Relaxed structures: YCuO2

Shear strain was applied to YCuO2 between [11-20] and [1-100]. The strain is the decrease of the right angle between them, in hundredths of a radian. Only the atoms relaxed in the strained cells.

YCuO2 (R-3m), +1.5% shear strain between [11-20] and [1-100], relaxed in r2SCAN (VASP):
{"group": "P-1", "cell": {"a": 3.508, "b": 3.531, "c": 6.036, "alpha": 73.15, "beta": 73.18, "gamma": 60.65}, "sites": [["Cu", "1h", 0.5, 0.5, 0.5], ["O", "2i", 0.3936, 0.3953, 0.8195], ["Y", "1a", 0, 0, 0]]}

YCuO2 (R-3m), +1.5% shear strain between [11-20] and [1-100], relaxed in PBEsol (VASP):
{"group": "P-1", "cell": {"a": 3.489, "b": 3.512, "c": 5.993, "alpha": 73.12, "beta": 73.15, "gamma": 60.65}, "sites": [["Cu", "1h", 0.5, 0.5, 0.5], ["O", "2i", 0.3934, 0.3953, 0.82], ["Y", "1a", 0, 0, 0]]}

YCuO2 (R-3m), +1.5% shear strain between [11-20] and [1-100], relaxed in LDA (SIESTA):
{"group": "P-1", "cell": {"a": 3.458, "b": 3.48, "c": 5.945, "alpha": 73.13, "beta": 73.17, "gamma": 60.65}, "sites": [["Cu", "1h", 0.5, 0.5, 0.5], ["O", "2i", 0.3934, 0.3955, 0.8201], ["Y", "1a", 0, 0, 0]]}

YCuO2 (R-3m), +3% shear strain between [11-20] and [1-100], relaxed in r2SCAN (VASP):
{"group": "P-1", "cell": {"a": 3.485, "b": 3.531, "c": 6.032, "alpha": 73.28, "beta": 73.36, "gamma": 61.29}, "sites": [["Cu", "1h", 0.5, 0.5, 0.5], ["O", "2i", 0.3937, 0.3971, 0.8195], ["Y", "1a", 0, 0, 0]]}

YCuO2 (R-3m), +3% shear strain between [11-20] and [1-100], relaxed in PBEsol (VASP):
{"group": "P-1", "cell": {"a": 3.466, "b": 3.512, "c": 5.989, "alpha": 73.25, "beta": 73.33, "gamma": 61.29}, "sites": [["Cu", "1h", 0.5, 0.5, 0.5], ["O", "2i", 0.3935, 0.3973, 0.82], ["Y", "1a", 0, 0, 0]]}

YCuO2 (R-3m), +3% shear strain between [11-20] and [1-100], relaxed in LDA (SIESTA):
{"group": "P-1", "cell": {"a": 3.435, "b": 3.481, "c": 5.941, "alpha": 73.27, "beta": 73.35, "gamma": 61.29}, "sites": [["Cu", "1h", 0.5, 0.5, 0.5], ["O", "2i", 0.3935, 0.3978, 0.8201], ["Y", "1a", 0, 0, 0]]}

YCuO2 (R-3m), +4.5% shear strain between [11-20] and [1-100], relaxed in r2SCAN (VASP):
{"group": "P-1", "cell": {"a": 3.462, "b": 3.532, "c": 6.027, "alpha": 73.42, "beta": 73.54, "gamma": 61.95}, "sites": [["Cu", "1h", 0.5, 0.5, 0.5], ["O", "2i", 0.394, 0.3988, 0.8194], ["Y", "1a", 0, 0, 0]]}

YCuO2 (R-3m), +4.5% shear strain between [11-20] and [1-100], relaxed in PBEsol (VASP):
{"group": "P-1", "cell": {"a": 3.443, "b": 3.513, "c": 5.984, "alpha": 73.39, "beta": 73.51, "gamma": 61.95}, "sites": [["Cu", "1h", 0.5, 0.5, 0.5], ["O", "2i", 0.3938, 0.3992, 0.82], ["Y", "1a", 0, 0, 0]]}

YCuO2 (R-3m), +4.5% shear strain between [11-20] and [1-100], relaxed in LDA (SIESTA):
{"group": "P-1", "cell": {"a": 3.413, "b": 3.481, "c": 5.937, "alpha": 73.41, "beta": 73.53, "gamma": 61.95}, "sites": [["Cu", "1h", 0.5, 0.5, 0.5], ["O", "2i", 0.3938, 0.3999, 0.82], ["Y", "1a", 0, 0, 0]]}
